Relaxed structures: Sc3P2

Biaxial strain was applied to Sc3P2 in the (001) plane. Positive strain is tensile. The atoms and the rest of the lattice relaxed, so that the only stress is the imposed one.

Sc3P2 (P4/m), -0.5% biaxial strain in the (001) plane, relaxed in PBE (VASP):
{"group": "P4/m", "cell": {"a": 10.058, "c": 3.775}, "sites": [["P", "4j", 0.0476, 0.2741, 0], ["P", "4k", 0.2551, 0.581, 0.5], ["Sc", "1a", 0, 0, 0], ["Sc", "1d", 0.5, 0.5, 0.5], ["Sc", "2f", 0, 0.5, 0.5], ["Sc", "4j", 0.2792, 0.3956, 0], ["Sc", "4k", 0.1382, 0.8064, 0.5]]}

Sc3P2 (P4/m), -1% biaxial strain in the (001) plane, relaxed in PBE (VASP):
{"group": "P4/m", "cell": {"a": 10.007, "c": 3.79}, "sites": [["P", "4j", 0.0465, 0.2747, 0], ["P", "4k", 0.255, 0.581, 0.5], ["Sc", "1a", 0, 0, 0], ["Sc", "1d", 0.5, 0.5, 0.5], ["Sc", "2f", 0, 0.5, 0.5], ["Sc", "4j", 0.2792, 0.3957, 0], ["Sc", "4k", 0.1391, 0.8075, 0.5]]}

Sc3P2 (P4/m), -1.5% biaxial strain in the (001) plane, relaxed in PBE (VASP):
{"group": "P4/m", "cell": {"a": 9.957, "c": 3.805}, "sites": [["P", "4j", 0.0454, 0.2754, 0], ["P", "4k", 0.2549, 0.581, 0.5], ["Sc", "1a", 0, 0, 0], ["Sc", "1d", 0.5, 0.5, 0.5], ["Sc", "2f", 0, 0.5, 0.5], ["Sc", "4j", 0.2792, 0.3957, 0], ["Sc", "4k", 0.14, 0.8087, 0.5]]}

Sc3P2 (P4/m), -1.5% biaxial strain in the (001) plane, other dimensions held, relaxed in PBE (VASP):
{"group": "P4/m", "cell": {"a": 9.957, "c": 3.762}, "sites": [["P", "4j", 0.0454, 0.2757, 0], ["P", "4k", 0.2549, 0.5811, 0.5], ["Sc", "1a", 0, 0, 0], ["Sc", "1d", 0.5, 0.5, 0.5], ["Sc", "2f", 0, 0.5, 0.5], ["Sc", "4j", 0.2789, 0.3955, 0], ["Sc", "4k", 0.1398, 0.8081, 0.5]]}
